Relaxed structures from a DFT study of interstitial F in SrTiO3 (Pm-3m)

They can include metastable forms and reference structures, such as a clean host or a free molecule. Learned potentials proposed many of the starting structures, and made any amorphous part.

A periodic cell (FO36Sr12Ti12, charge +1), relaxed in DD-RSH-CAM:
61
Lattice="3.9067 7.8133 3.9067 3.9067 3.9067 -7.8133 -3.9067 7.8133 -3.9067" pbc="T T T"
O 0.016 9.833 -9.804
Ti 1.962 9.916 -9.651
O 1.933 11.8 -9.711
O 1.954 7.769 -9.382
O 1.964 5.873 -7.801
O 1.916 9.899 -7.791
Sr -0.031 11.798 -7.827
O 1.96 13.78 -7.824
Ti 1.957 13.722 -5.96
O 1.965 3.951 -5.911
O -0.014 5.917 -5.869
Ti 1.952 5.929 -5.94
O 3.908 5.934 -5.86
O 1.946 7.877 -5.861
Ti -1.964 9.787 -5.93
Ti 1.953 9.84 -5.856
O 3.913 9.812 -5.89
O 1.961 11.789 -5.879
O 3.917 13.715 -5.888
O -0.003 9.832 -5.841
O 5.854 11.753 -5.798
O 1.962 15.674 -5.816
Sr 0.157 3.919 -4.035
F -1.926 6.39 -4.003
Sr 0.063 7.907 -3.957
Sr -0.011 11.757 -3.986
O 1.992 2.078 -3.928
O 1.934 5.88 -3.906
Sr 3.886 7.867 -3.936
O -1.989 9.762 -3.921
O 5.846 9.755 -3.916
O 1.972 9.88 -3.915
Sr 3.917 11.738 -3.933
O 1.944 13.668 -3.919
Sr 3.854 15.688 -3.917
Ti 1.948 13.714 -2.118
O 1.95 15.711 -2.118
Ti 1.949 5.911 -2.012
O 3.906 5.913 -1.985
O 1.962 7.884 -2.035
Ti -1.962 9.804 -2.033
O -0.01 9.826 -1.997
Ti 1.965 9.818 -1.958
O 3.903 9.831 -1.955
Ti 5.894 9.815 -2.016
O 1.931 3.981 -1.922
O -0.02 5.967 -1.918
O 1.952 11.805 -1.863
O 0.015 13.728 -1.923
Sr 3.918 7.857 -0.092
Sr -0.12 11.725 -0.12
Sr 0.061 3.94 -0.018
O 1.981 5.973 0.007
Sr 0.012 7.86 -0.034
O 1.928 9.692 -0.007
O 1.977 12.2 1.038
O 1.961 3.963 1.873
Ti 1.954 5.862 1.893
Ti 1.951 9.666 1.901
O 3.89 9.808 1.894
Sr 3.87 7.877 3.869

A periodic cell (FO36Sr12Ti12, net moment 1 μB), relaxed in DD-RSH-CAM:
61
Lattice="3.9067 7.8133 3.9067 3.9067 3.9067 -7.8133 -3.9067 7.8133 -3.9067" pbc="T T T"
Ti 1.932 13.714 -9.776
O 1.985 7.791 -9.692
O 0.015 9.794 -9.709
Sr 0.18 7.882 -7.852
O 1.947 5.844 -7.756
Sr 3.884 7.853 -7.769
O 1.975 9.761 -7.782
Sr 0.013 11.747 -7.82
Sr 3.868 11.742 -7.787
O 1.954 13.64 -7.758
Sr 3.894 15.646 -7.78
Ti 1.959 9.799 -5.861
O 1.899 11.675 -5.944
Ti 1.942 13.676 -5.866
O 1.984 15.629 -5.872
O 1.934 3.928 -5.782
O 3.919 5.844 -5.809
O 0 5.898 -5.757
Ti 1.925 5.871 -5.818
O 1.991 7.814 -5.836
O -0.035 9.685 -5.815
O 3.906 9.8 -5.805
Ti 5.863 9.771 -5.809
Ti -1.958 9.916 -5.832
O 5.872 11.726 -5.828
O 3.916 13.673 -5.834
Ti 5.845 13.688 -5.838
O 5.842 7.855 -5.692
F -1.977 7.919 -5.039
Sr -0.021 3.936 -3.89
Sr 3.914 7.835 -3.89
O 1.947 9.776 -3.86
Sr -0.021 11.742 -3.887
Sr 3.95 11.695 -3.885
O 1.985 13.197 -3.95
O 1.948 2.001 -3.846
O 1.976 5.904 -3.846
Sr 0.097 7.859 -3.834
O 5.868 9.836 -3.84
O -1.949 10.024 -3.802
Sr 7.688 11.739 -3.802
O 1.953 15.038 -3.198
O 1.984 3.913 -1.953
Ti -1.943 5.888 -1.992
O -1.919 7.828 -1.98
Ti 1.948 13.669 -1.958
O 0.042 1.921 -1.9
O 0.02 5.853 -1.92
Ti 1.949 5.933 -1.924
O 3.911 5.911 -1.894
O 1.919 7.813 -1.892
O 3.914 9.742 -1.912
Ti 5.844 9.744 -1.887
O 0.013 9.803 -1.899
Ti 1.93 9.844 -1.939
O 1.984 11.7 -1.878
O 0.018 13.666 -1.887
Sr 3.72 7.885 -0.02
O 1.952 5.829 0.055
O 1.967 9.78 0.054
O 1.952 13.55 0.068

A periodic cell (FO36Sr12Ti12, charge -1), relaxed in DD-RSH-CAM:
61
Lattice="3.9067 7.8133 3.9067 3.9067 3.9067 -7.8133 -3.9067 7.8133 -3.9067" pbc="T T T"
O 2.001 7.771 -9.687
O -0.003 9.787 -9.744
O 1.975 15.675 -9.632
Sr 0.126 7.818 -7.876
O 1.944 9.739 -7.782
Sr 0.001 11.714 -7.782
Sr 3.888 11.725 -7.821
O 1.943 13.678 -7.78
Ti -1.952 9.559 -5.858
Ti 1.97 9.764 -5.888
O 1.908 11.677 -5.917
O 3.913 13.665 -5.864
O 3.901 5.84 -5.841
Ti 1.946 5.879 -5.823
O -0.04 5.991 -5.808
O 2.015 7.811 -5.838
O -0.04 9.649 -5.816
O 3.908 9.783 -5.842
Ti 5.838 9.759 -5.802
O 5.828 11.723 -5.84
O 0.006 13.683 -5.837
Ti 1.949 13.667 -5.831
Ti 5.849 13.666 -5.849
O 1.962 15.632 -5.805
F -1.95 7.842 -4.608
O 1.954 2.173 -3.92
Sr -0.006 3.924 -3.893
O 1.957 5.874 -3.894
Sr 3.932 7.804 -3.863
O 1.959 9.765 -3.892
O 5.856 9.803 -3.88
Sr 0.007 11.708 -3.895
Sr 3.864 11.723 -3.867
O 1.974 13.443 -3.933
O 5.836 13.667 -3.88
Sr 0.238 7.826 -3.778
O -1.941 10.039 -3.823
Sr 7.58 11.716 -3.789
O 1.937 15.624 -2.845
O 1.966 3.925 -1.961
Ti -1.943 5.864 -2.023
Ti -1.952 9.768 -1.978
O 1.974 11.693 -1.953
O 5.786 11.767 -1.97
Ti 1.948 13.893 -2
O 0.047 1.85 -1.886
Ti 1.961 5.779 -1.911
O 0.003 5.857 -1.925
O -1.927 7.816 -1.928
O 1.946 7.808 -1.916
O 3.915 9.742 -1.936
O 0.009 9.778 -1.907
Ti 1.958 9.843 -1.939
Ti 5.839 9.757 -1.855
O 0.044 13.768 -1.914
Sr 3.748 7.802 -0.057
Sr 0.028 3.881 -0.012
O 1.965 5.825 0.037
O 1.989 9.783 0.039
Sr 0.008 11.739 -0.009
O 1.949 13.44 0.066
